Crystal record: BaIn2 (P63/mmc)

The starting structure is a calculated one from the Alexandria database (agm002154709).

Method
The geometry is from r2SCAN (our DFT code, 500 eV cutoff) under symmetry constraints. Values from the hybrid HSE06 (our DFT code), PBEsol (our DFT code) and the hybrid HSEsol+SOC (our DFT code) follow a separate relaxation.

Computing times, on virtual CPUs of a shared AMD EPYC server
Method | k-points | One run
r2SCAN (our DFT code) | 8×8×4 | 44 s on 1 CPU
PBEsol (our DFT code) | 8×8×4 | 33 s on 1 CPU
r2SCAN+SOC (our DFT code) | 8×8×4 | 50 s on 2 CPUs
TM (VASP) | 8×8×4 | not given
HSEsol+SOC (our DFT code) | 7×7×3 | 2.5 min on 12 CPUs
HSE06 (our DFT code) | 7×7×3 | 39 s on 4 CPUs
One run is the wall time to compute the 6-atom cell from scratch, at fixed geometry with those k-points, plus any analysis of its bands, orbitals and charges, which differs between methods.

HSE06 tends to make a metal's bands too wide and its moments too large, so a GGA is often nearer to measurement. HSEsol+SOC tends to make a metal's bands too wide and its moments too large, so a GGA is often nearer to measurement. HSEsol is HSE06's screened hybrid on PBEsol in place of PBE. The density of states is a broadened average over interpolated bands, and can be 20% or more from the value at the Fermi level itself.

Structure
The crystal is hexagonal (P63/mmc). Its primitive cell in fractional coordinates:
a, b, c = 5.213, 5.213, 8.447 Å; α, β, γ = 90°, 90°, 120°
In 0.3333 0.6667 0.0451
In 0.6667 0.3333 0.9549
In 0.6667 0.3333 0.5451
In 0.3333 0.6667 0.4549
Ba 0 0 0.25
Ba 0 0 0.75

Properties
Property | r2SCAN | HSE06 | PBEsol | HSEsol+SOC
Formation energy (eV/atom) | −0.635 | −0.566 | −0.523 | n/a
Volume per atom (Å³) | 33.14 | 32.97 | 31.49 | 31.43
Bulk modulus (GPa) | n/a | 33 | 36 | n/a
Density of states within 0.4 eV of E_F (states/eV per atom) | 0.12 | 0.09 | 0.17 | 0.10
Shear modulus (GPa) | n/a | 27 | 27 | n/a
Debye temperature from elasticity (K) | n/a | 213 | 211 | n/a

It has no band gap in r2SCAN. It has none in HSEsol+SOC or HSE06 either. With 10×10×6 k-points in place of 8×8×4, r2SCAN gives a density of states within 0.4 eV of E_F of 0.14 states/eV per atom.

Stability
At 0 K, PBEsol finds no imaginary vibration in a supercell of 48 atoms.